Crystal record: NbW4V5 (P4/mmm)

This crystal was built from NbW4Mo5 (P4/mmm) by replacing Mo by V.

The geometry is from r2SCAN (500 eV cutoff) under symmetry constraints. Values from the hybrid HSE06, PBEsol and the machine-learned potential PET-OMat-S follow a separate relaxation.

Computing times, on virtual CPUs of a shared AMD EPYC server
Method | k-points | One run
r2SCAN | 10×10×2 | 63 s on 1 CPU
PBEsol | 10×10×2 | 41 s on 1 CPU
r2SCAN+rVV10 | 10×10×2 | 38 s on 1 CPU
HSE06 | 10×10×2 | 65 s on 6 CPUs
PET-OMat-S | n/a | under 1 s on 1 CPU
One run is the wall time to compute the 10-atom cell from scratch, at fixed geometry with those k-points, plus any analysis of its bands, orbitals and charges, which differs between methods.

r2SCAN: This metal's shear constants change too much with the k-mesh or smearing to give. HSE06 tends to make a metal's bands too wide and its moments too large, so a GGA is often nearer to measurement. The density of states is a broadened average over interpolated bands, and can be 20% or more from the value at the Fermi level itself.

The crystal is tetragonal (P4/mmm). Its primitive cell in fractional coordinates:
a, b, c = 3.075, 3.075, 15.504 Å; α, β, γ = 90°, 90°, 90°
Nb 0 0 0
V 0.5 0.5 0.5
V 0.5 0.5 0.107
V 0.5 0.5 0.893
V 0.5 0.5 0.3031
V 0.5 0.5 0.6969
W 0 0 0.203
W 0 0 0.797
W 0 0 0.4013
W 0 0 0.5987

At 0 K, PBEsol finds no imaginary vibration at the zone centre.

Formation energy (eV/atom): r2SCAN gives −0.052, HSE06 gives −0.062, PBEsol gives −0.057, PET-OMat-S gives −0.043
Volume per atom (Å³): r2SCAN gives 14.66, HSE06 gives 14.52, PBEsol gives 14.37, PET-OMat-S gives 14.92
Bulk modulus (GPa): r2SCAN gives 236, PBEsol gives 244, PET-OMat-S gives 217
Density of states at E_F (states/eV per atom): r2SCAN gives 0.99, HSE06 gives 0.82, PBEsol gives 0.98
Shear modulus (GPa): PBEsol gives 59, PET-OMat-S gives 42
Debye temperature from elasticity (K): PBEsol gives 300, PET-OMat-S gives 256
Highest phonon at Γ (cm⁻¹): PBEsol gives 321, PET-OMat-S gives 298

It has no band gap in r2SCAN, and the states at the Fermi level are mainly V d and W d. It has none in HSE06 either.